Relaxed structures: RuGa2

Biaxial strain was applied to RuGa2 in the (001) plane. Positive strain is tensile. Indices refer to the conventional cell of the ordered crystal (Fddd). The atoms and the rest of the lattice relaxed, so that the only stress is the imposed one.

RuGa2 (Fddd), relaxed in SCAN (VASP):
{"group": "Fddd", "origin": 2, "cell": {"a": 4.694, "b": 8.151, "c": 8.646}, "sites": [["Ga", "16f", 0.125, 0.2948, 0.125], ["Ru", "8b", 0.125, 0.125, 0.625]]}

RuGa2 (Fddd), relaxed in MS1 (VASP):
{"group": "Fddd", "origin": 2, "cell": {"a": 4.715, "b": 8.132, "c": 8.676}, "sites": [["Ga", "16f", 0.125, 0.2949, 0.125], ["Ru", "8b", 0.125, 0.125, 0.625]]}

RuGa2 (Fddd), -0.5% biaxial strain in the (001) plane, relaxed in HSE06 (VASP):
{"group": "Fddd", "origin": 2, "cell": {"a": 4.702, "b": 8.132, "c": 8.708}, "sites": [["Ga", "16f", 0.125, 0.2947, 0.125], ["Ru", "8b", 0.125, 0.125, 0.625]]}

RuGa2 (Fddd), -0.5% biaxial strain in the (001) plane, relaxed in PBEsol (VASP):
{"group": "Fddd", "origin": 2, "cell": {"a": 4.693, "b": 8.099, "c": 8.694}, "sites": [["Ga", "16f", 0.125, 0.2941, 0.125], ["Ru", "8b", 0.125, 0.125, 0.625]]}

RuGa2 (Fddd), -0.5% biaxial strain in the (001) plane, relaxed in r2SCAN (VASP):
{"group": "Fddd", "origin": 2, "cell": {"a": 4.704, "b": 8.148, "c": 8.712}, "sites": [["Ga", "16f", 0.125, 0.2941, 0.125], ["Ru", "8b", 0.125, 0.125, 0.625]]}

RuGa2 (Fddd), -0.5% biaxial strain in the (001) plane, relaxed in MS1 (VASP):
{"group": "Fddd", "origin": 2, "cell": {"a": 4.691, "b": 8.091, "c": 8.702}, "sites": [["Ga", "16f", 0.125, 0.2948, 0.125], ["Ru", "8b", 0.125, 0.125, 0.625]]}

RuGa2 (Fddd), +0.5% biaxial strain in the (001) plane, relaxed in HSE06 (VASP):
{"group": "Fddd", "origin": 2, "cell": {"a": 4.75, "b": 8.213, "c": 8.654}, "sites": [["Ga", "16f", 0.125, 0.2954, 0.125], ["Ru", "8b", 0.125, 0.125, 0.625]]}

RuGa2 (Fddd), +0.5% biaxial strain in the (001) plane, relaxed in PBEsol (VASP):
{"group": "Fddd", "origin": 2, "cell": {"a": 4.74, "b": 8.18, "c": 8.639}, "sites": [["Ga", "16f", 0.125, 0.2947, 0.125], ["Ru", "8b", 0.125, 0.125, 0.625]]}

RuGa2 (Fddd), +0.5% biaxial strain in the (001) plane, relaxed in r2SCAN (VASP):
{"group": "Fddd", "origin": 2, "cell": {"a": 4.752, "b": 8.23, "c": 8.657}, "sites": [["Ga", "16f", 0.125, 0.2947, 0.125], ["Ru", "8b", 0.125, 0.125, 0.625]]}

RuGa2 (Fddd), +0.5% biaxial strain in the (001) plane, relaxed in MS1 (VASP):
{"group": "Fddd", "origin": 2, "cell": {"a": 4.738, "b": 8.172, "c": 8.659}, "sites": [["Ga", "16f", 0.125, 0.2955, 0.125], ["Ru", "8b", 0.125, 0.125, 0.625]]}

RuGa2 (Fddd), +1% biaxial strain in the (001) plane, relaxed in HSE06 (VASP):
{"group": "Fddd", "origin": 2, "cell": {"a": 4.773, "b": 8.254, "c": 8.627}, "sites": [["Ga", "16f", 0.125, 0.2958, 0.125], ["Ru", "8b", 0.125, 0.125, 0.625]]}

RuGa2 (Fddd), +1% biaxial strain in the (001) plane, relaxed in PBEsol (VASP):
{"group": "Fddd", "origin": 2, "cell": {"a": 4.764, "b": 8.221, "c": 8.613}, "sites": [["Ga", "16f", 0.125, 0.295, 0.125], ["Ru", "8b", 0.125, 0.125, 0.625]]}

RuGa2 (Fddd), +1% biaxial strain in the (001) plane, relaxed in r2SCAN (VASP):
{"group": "Fddd", "origin": 2, "cell": {"a": 4.775, "b": 8.271, "c": 8.63}, "sites": [["Ga", "16f", 0.125, 0.2951, 0.125], ["Ru", "8b", 0.125, 0.125, 0.625]]}

RuGa2 (Fddd), +1% biaxial strain in the (001) plane, relaxed in SCAN (VASP):
{"group": "Fddd", "origin": 2, "cell": {"a": 4.741, "b": 8.233, "c": 8.592}, "sites": [["Ga", "16f", 0.125, 0.2954, 0.125], ["Ru", "8b", 0.125, 0.125, 0.625]]}

RuGa2 (Fddd), +1% biaxial strain in the (001) plane, relaxed in MS1 (VASP):
{"group": "Fddd", "origin": 2, "cell": {"a": 4.762, "b": 8.213, "c": 8.633}, "sites": [["Ga", "16f", 0.125, 0.2956, 0.125], ["Ru", "8b", 0.125, 0.125, 0.625]]}

RuGa2 (Fddd), +1% biaxial strain in the (001) plane, other dimensions held, relaxed in HSE06 (VASP):
{"group": "Fddd", "origin": 2, "cell": {"a": 4.773, "b": 8.254, "c": 8.681}, "sites": [["Ga", "16f", 0.125, 0.2957, 0.125], ["Ru", "8b", 0.125, 0.125, 0.625]]}

RuGa2 (Fddd), +1% biaxial strain in the (001) plane, other dimensions held, relaxed in PBEsol (VASP):
{"group": "Fddd", "origin": 2, "cell": {"a": 4.764, "b": 8.221, "c": 8.666}, "sites": [["Ga", "16f", 0.125, 0.295, 0.125], ["Ru", "8b", 0.125, 0.125, 0.625]]}

RuGa2 (Fddd), +1% biaxial strain in the (001) plane, other dimensions held, relaxed in r2SCAN (VASP):
{"group": "Fddd", "origin": 2, "cell": {"a": 4.775, "b": 8.271, "c": 8.684}, "sites": [["Ga", "16f", 0.125, 0.295, 0.125], ["Ru", "8b", 0.125, 0.125, 0.625]]}

RuGa2 (Fddd), +1% biaxial strain in the (001) plane, other dimensions held, relaxed in MS1 (VASP):
{"group": "Fddd", "origin": 2, "cell": {"a": 4.762, "b": 8.213, "c": 8.675}, "sites": [["Ga", "16f", 0.125, 0.2955, 0.125], ["Ru", "8b", 0.125, 0.125, 0.625]]}
